Relaxed structures: Au4In7Sn

In Au4In7Sn, one In atom in 14 (site 1 of 3) was replaced by Mg, Hg or Pb. All runs used one cell of 24 atoms, in which the atoms and the lattice relaxed.

Au4In7Sn (P-43m), relaxed in PBE (Quantum ESPRESSO):
{"group": "P-43m", "cell": {"a": 6.707}, "sites": [["Au", "4e", 0.2494, 0.2494, 0.2494], ["In", "1a", 0, 0, 0], ["In", "3c", 0, 0.5, 0.5], ["In", "3d", 0, 0, 0.5], ["Sn", "1b", 0.5, 0.5, 0.5]]}

Mg substituting for In (site 1 of 3) in Au4In7Sn (P-43m), 1 in 14, relaxed in PBE (Quantum ESPRESSO):
{"group": "F-43m", "cell": {"a": 13.352}, "sites": [["Au", "16e", 0.1226, 0.1226, 0.1226], ["Au", "16e", 0.1236, 0.1236, 0.6236], ["In", "4b", 0, 0, 0.5], ["In", "24f", 0, 0, 0.2473], ["In", "24g", 0.0008, 0.25, 0.25], ["Mg", "4a", 0, 0, 0], ["Sn", "4c", 0.25, 0.25, 0.25], ["Sn", "4d", 0.25, 0.25, 0.75]]}

Hg substituting for In (site 1 of 3) in Au4In7Sn (P-43m), 1 in 14, relaxed in PBE (Quantum ESPRESSO):
{"group": "F-43m", "cell": {"a": 13.419}, "sites": [["Au", "16e", 0.1243, 0.1243, 0.6243], ["Au", "16e", 0.127, 0.127, 0.127], ["Hg", "4a", 0, 0, 0], ["In", "4b", 0, 0, 0.5], ["In", "24f", 0, 0, 0.2469], ["In", "24g", 0.001, 0.25, 0.75], ["Sn", "4c", 0.25, 0.25, 0.25], ["Sn", "4d", 0.25, 0.25, 0.75]]}

Pb substituting for In (site 1 of 3) in Au4In7Sn (P-43m), 1 in 14, relaxed in PBE (Quantum ESPRESSO):
{"group": "F-43m", "cell": {"a": 13.474}, "sites": [["Au", "16e", 0.1245, 0.1245, 0.6245], ["Au", "16e", 0.1277, 0.1277, 0.1277], ["In", "4b", 0, 0, 0.5], ["In", "24f", 0, 0, 0.2515], ["In", "24g", 0.001, 0.25, 0.75], ["Pb", "4a", 0, 0, 0], ["Sn", "4c", 0.25, 0.25, 0.25], ["Sn", "4d", 0.25, 0.25, 0.75]]}
